Computed properties of CuAg4Al (Pm)

This crystal was modelled from Cu5Al (P2/m; itself made from Cu by substitution) by replacing 80% of the Cu by Ag in an ordered pattern.

Method
We optimised the atoms and lattice with plane-wave PBE in Quantum ESPRESSO, keeping the symmetry. For comparison we relaxed it with the machine-learned potential PET-MAD-S 1.6.

Computing times, on virtual CPUs of a shared server
Method | k-points | One run
PBE (Quantum ESPRESSO) | 8×13×6 | 2 min on 12 CPUs
PET-MAD-S 1.6 | n/a | under 1 s on 1 CPU
One run is the wall time to compute the 6-atom cell from scratch, at fixed geometry with those k-points, plus any analysis of its bands, orbitals and charges, which differs between methods.

The density of states is a broadened average over interpolated bands, and can be 20% or more from the value at the Fermi level itself.

Structure
The crystal is monoclinic (Pm). Its primitive cell in POSCAR format:
CuAg4Al
1.0
4.8308 0 0.1516
0 2.9519 0
0.2138 0 6.9238
Al Ag Cu
1 4 1
Direct
0.5073 0 0.5048
0.8335 0 0.8358
0.6466 0.5 0.1812
0.3334 0.5 0.8356
0.021 0.5 0.4842
0.1583 0 0.1585

Properties
Property | Method and value
Formation energy (eV/atom) | PBE gives 0.005, PET-MAD-S 1.6 gives 0.042
Volume per atom (Å³) | PBE gives 16.44, PET-MAD-S 1.6 gives 15.95
Bulk modulus (GPa) | PET-MAD-S 1.6 gives 94
Density of states within 0.4 eV of E_F (states/eV per atom) | PBE gives 0.30

It has no band gap in PBE. Local-orbital AM05 in the program SIESTA has no result, as it relaxes the crystal to another structure.

Stability
At 0 K, PET-MAD-S 1.6 finds no imaginary vibration in a supercell of 24 atoms. Its PBE energy of mixing from Cu5Al and Ag5Al in the P2/m structure is +51 meV/atom.